Relaxed structures: HPbOCl

Shear strain was applied to HPbOCl between [001] and [010]. The strain is the decrease of the right angle between them, in hundredths of a radian. Only the atoms relaxed in the strained cells.

HPbOCl (Pnma), relaxed in LDA (CP2K):
{"group": "Pnma", "cell": {"a": 6.907, "b": 3.917, "c": 9.498}, "sites": [["Cl", "4c", 0.059, 0.25, 0.6786], ["H", "4c", 0.2198, 0.25, 0.1217], ["O", "4c", 0.1289, 0.25, 0.0419], ["Pb", "4c", 0.2056, 0.75, 0.9119]]}

HPbOCl (Pnma), +2.25% shear strain between [001] and [010], relaxed in rev-vdW-DF2 (VASP):
{"group": "P2_1/c", "cell": {"a": 4.031, "b": 7.087, "c": 10.458, "beta": 111.37}, "sites": [["Cl", "4e", 0.0708, 0.5573, 0.8225], ["H", "4e", 0.3535, 0.2193, 0.1179], ["O", "4e", 0.2887, 0.1296, 0.0412], ["Pb", "4e", 0.3332, 0.7064, 0.5888]]}

HPbOCl (Pnma), +2.25% shear strain between [001] and [010], relaxed in LDA (CP2K):
{"group": "P2_1/c", "cell": {"a": 3.915, "b": 6.906, "c": 10.196, "beta": 111.28}, "sites": [["Cl", "4e", 0.068, 0.5587, 0.8213], ["H", "4e", 0.3551, 0.2199, 0.1217], ["O", "4e", 0.2892, 0.129, 0.042], ["Pb", "4e", 0.3334, 0.7056, 0.5882]]}

HPbOCl (Pnma), +4.5% shear strain between [001] and [010], relaxed in rev-vdW-DF2 (VASP):
{"group": "P2_1/c", "cell": {"a": 4.032, "b": 7.087, "c": 10.376, "beta": 110.26}, "sites": [["Cl", "4e", 0.0697, 0.557, 0.8221], ["H", "4e", 0.3401, 0.2189, 0.1182], ["O", "4e", 0.286, 0.1296, 0.0414], ["Pb", "4e", 0.3269, 0.7063, 0.5886]]}

HPbOCl (Pnma), +4.5% shear strain between [001] and [010], relaxed in LDA (CP2K):
{"group": "P2_1/c", "cell": {"a": 3.916, "b": 6.906, "c": 10.115, "beta": 110.17}, "sites": [["Cl", "4e", 0.0648, 0.5584, 0.821], ["H", "4e", 0.3398, 0.2195, 0.1221], ["O", "4e", 0.2859, 0.1289, 0.0423], ["Pb", "4e", 0.3281, 0.7054, 0.5881]]}

HPbOCl (Pnma), +6.75% shear strain between [001] and [010], relaxed in rev-vdW-DF2 (VASP):
{"group": "P2_1/c", "cell": {"a": 4.033, "b": 7.087, "c": 10.294, "beta": 109.14}, "sites": [["Cl", "4e", 0.069, 0.5561, 0.8222], ["H", "4e", 0.3278, 0.2182, 0.1189], ["O", "4e", 0.2833, 0.1295, 0.0418], ["Pb", "4e", 0.3219, 0.7063, 0.5886]]}

HPbOCl (Pnma), +6.75% shear strain between [001] and [010], relaxed in LDA (CP2K):
{"group": "P2_1/c", "cell": {"a": 3.917, "b": 6.906, "c": 10.035, "beta": 109.05}, "sites": [["Cl", "4e", 0.062, 0.5579, 0.8206], ["H", "4e", 0.3253, 0.2192, 0.1224], ["O", "4e", 0.2825, 0.129, 0.0426], ["Pb", "4e", 0.3236, 0.7051, 0.5882]]}
